Crystal record: Ca2Co2SiO7 (P-421m)

The starting structure is that of Ca2Al2SiO7 (P-421m), with Al replaced by Co.

VASP relaxed the atoms and the lattice in PBE+U, with PBE PAW potentials (O, Si, Ca_pv, Co), a 520 eV cutoff, Gaussian smearing of 0.05 eV, U = 3.32 eV on Co d and 3×3×4 k-points along the computed cell's own vectors. r2SCAN was run once at that geometry, with no U, from the same starting spins. The spins are collinear and spin–orbit coupling is left out, so no moment has an orbital part. An atom's moment is the part within a sphere round it, so the atoms' moments needn't add up to the cell's. In a test, such moments on V to Ni lay typically 0.2 to 0.4 μB from measured ordered moments. In a test, a search of spin orders like the one below ended with antiparallel spins for three in four known antiferromagnets, and with parallel ones for seven in eight ferromagnets.

Computing times, on virtual CPUs of a shared Intel Xeon server
Method | k-points | Work | Runs | Total CPU time
PBE+U (VASP) | 3×3×4 | 1 cell of 24 atoms, relaxed | 14 | 7.1 h
r2SCAN (VASP) | 3×3×4 | 1 cell of 24 atoms, fixed geometry | 1 | 73 min
A total includes any relaxation, mostly from another method's geometry, and further runs for band edges, spin states, other properties or references, whose cells and meshes can differ.

The PBE+U formation energy is against the pure elements, each relaxed by the same method but with no U on Co. It includes the fitted corrections of Wang et al. (2021) that the Materials Project uses: −0.687 eV for each O and −1.638 eV for each Co. In a test on known compounds, such values lay typically 0.05 eV per atom from measured enthalpies, and over 0.18 in one case of ten. It doesn't show whether the crystal is stable against other compounds.

The crystal is tetragonal (P-421m). Its 24-atom cell in JSON:
{"lattice_angstrom": [[7.7739, 0.0, 0.0], [0.0, 7.7739, 0.0], [0.0, 0.0, 5.2469]], "species": ["O", "O", "O", "O", "O", "O", "O", "O", "O", "O", "O", "O", "O", "O", "Si", "Si", "Ca", "Ca", "Ca", "Ca", "Co", "Co", "Co", "Co"], "fractional": [[0.6446, 0.1446, 0.6839], [0.3992, 0.6408, 0.1824], [0.3554, 0.8554, 0.6839], [0.3592, 0.3992, 0.8176], [0.1446, 0.3554, 0.3161], [0.6408, 0.6008, 0.8176], [0.8592, 0.1008, 0.1824], [0.5, 0.0, 0.2093], [0.0, 0.5, 0.7907], [0.1408, 0.8992, 0.1824], [0.1008, 0.1408, 0.8176], [0.8554, 0.6446, 0.3161], [0.8992, 0.8592, 0.8176], [0.6008, 0.3592, 0.1824], [0.0, 0.0, 0.0], [0.5, 0.5, 0.0], [0.8386, 0.3386, 0.4723], [0.1614, 0.6614, 0.4723], [0.6614, 0.8386, 0.5277], [0.3386, 0.1614, 0.5277], [0.6385, 0.1385, 0.0181], [0.3615, 0.8615, 0.0181], [0.8615, 0.6385, 0.9819], [0.1385, 0.3615, 0.9819]]}

Spin moments in μB, in the same order of atoms:
PBE+U: 0.32 −0.10 −0.32 −0.10 −0.32 0.10 0.10 0.00 0.00 −0.10 −0.10 0.32 0.10 0.10 0.00 0.00 0.01 −0.01 0.01 −0.01 2.95 −2.95 2.95 −2.95
r2SCAN: 0.36 −0.11 −0.36 −0.11 −0.36 0.11 0.11 0.00 0.00 −0.11 −0.11 0.36 0.11 0.11 0.00 0.00 0.00 0.00 0.00 0.00 2.89 −2.89 2.89 −2.89

Property | Method and value
Net spin moment of the 24-atom cell | PBE+U gives 0.00 μB, r2SCAN gives 0.00 μB
Formation energy | PBE+U gives −2.528 eV/atom
Volume | PBE+U gives 13.21 Å³ per atom

In PBE+U the state given has antiparallel spins that cancel, and a gap at the computed k-points. Its spins started with sizes of 4 μB on Co. The crystal was first relaxed from a start with parallel spins, and two other patterns of signs were then tried at that geometry. The lower lay 87 meV per atom of Co below the first state, so it was relaxed in its turn and is the one given. The first had parallel spins, with a net moment of 16.00 μB for this cell. An order that wasn't tried may lie lower. The relaxation kept the symmetry of the atoms and their starting spins. Any distortions of under 0.02 Å were then averaged out.